Trigonal In3Ga2PAs4 from first principles

The starting structure is that of InAs (F-43m), with 1/5 of the As replaced by P and 2/5 of the In replaced by Ga in one ordered arrangement.

PBE: plane-wave DFT (VASP), gave the structure
PET-OMat-S: machine-learned potential, relaxed for itself

Computing times, on virtual CPUs of a shared server
Method | k-points | One run
PBE (VASP) | 6×6×6 | 4.4 min on 1 CPU
PET-OMat-S | n/a | under 1 s on 1 CPU
One run is the wall time to compute the 10-atom cell from scratch, at fixed geometry with those k-points, plus any analysis of its bands, orbitals and charges, which differs between methods.

The formation energy's elemental references include orthorhombic P.

Formation energy (eV/atom): PBE gives −0.256, PET-OMat-S gives −0.250
Volume per atom (Å³): PBE gives 26.66, PET-OMat-S gives 26.71
Bulk modulus (GPa): PBE gives 54, PET-OMat-S gives 52
Highest TO phonon at Γ (cm⁻¹): PBE gives 307, PET-OMat-S gives 305

It has no band gap in PBE.

At 0 K, PBE finds no imaginary vibration at the zone centre.

The crystal is trigonal (R3m). Its primitive cell in extended XYZ format, in Å:
10
Lattice="2.112 3.658 0 -2.112 3.658 0 0 -2.4387 17.2516" pbc="T T T"
P 0 2.439 13.801
Ga 0 4.877 9.492
Ga 0 0 2.584
As 0 0 0.098
As 0 0 10.261
As 0 4.877 7.006
As 0 2.439 3.355
In 0 2.439 16.376
In 0 0 12.942
In 0 2.439 6.031

Ga has 4 As at 2.49 to 2.56 Å.